Tetragonal NaCu2InTiSe4 from first principles

NaCu2InTiSe4 was modelled from Ag3InTiSe4 (P-43m) by replacing 66.7% of the Ag by Cu in an ordered pattern, then replacing Ag by Na.

How was it computed?
We optimised the atoms and lattice with plane-wave HSE06 in VASP, keeping the symmetry. We then ran TPSS (VASP) on the result. For comparison we relaxed it with r2SCAN (VASP) and the machine-learned potential PET-OMat-S.

Computing times, on virtual CPUs of a shared Intel Xeon server
Method | k-points | One run
HSE06 (VASP) | 3×3×3 | 3.1 min on 16 CPUs
r2SCAN (VASP) | 4×4×4 | 4.8 min on 4 CPUs
TPSS (VASP) | 4×4×4 | 15 min on 1 CPU
DSH (VASP) | 2×2×2 | 4.6 min on 2 CPUs
PET-OMat-S | n/a | under 1 s on 1 CPU
One run is the wall time to compute the 9-atom cell from scratch, at fixed geometry with those k-points, plus any analysis of its bands, orbitals and charges, which differs between methods. One run of DSH (VASP) leaves out the run for its permittivity. Semilocal runs correct the energies, forces and stresses of HSE06 (VASP) for a coarse k-mesh, and a single run's time leaves them out.

A machine-learned potential finds that this structure, once disturbed, distorts and gains at least 35 meV per atom. The HSE06 k-mesh is coarse, which can put its gap about 0.05 eV off.

Where are the atoms?
{"space_group": "P-42m (No. 111)", "abc_angstrom": [5.886, 5.886, 7.071], "angles": [90, 90, 90], "sites": [["Ti", "1b", 0.5, 0.5, 0.5], ["Se", "4n", 0.263, 0.263, 0.3095], ["Cu", "2f", 0, 0.5, 0.5], ["Na", "1d", 0.5, 0.5, 0], ["In", "1a", 0, 0, 0]]}

Na has 4 Se at 2.95 Å; In has 4 Se at 3.10 Å.

What does the calculation predict?
Band gap (eV): HSE06 gives 1.81, r2SCAN gives 1.08, TPSS gives 1.00
Formation energy (eV/atom): HSE06 gives −0.790, r2SCAN gives −0.763, PET-OMat-S gives −0.664
Volume per atom (Å³): HSE06 gives 27.22, r2SCAN gives 26.61, PET-OMat-S gives 27.19
Harmonic-mean electron mass (m_e): HSE06 gives 0.724, r2SCAN gives 0.686, TPSS gives 0.733

In HSE06 the gap is indirect. AK13 in the program VASP disagrees on the harmonic-mean electron mass, giving 1.872 m_e. The hybrid DSH in the program VASP disagrees on the band gap, giving 2.37 eV.

What is known of its stability?
At 0 K, PET-OMat-S finds it unstable against strain.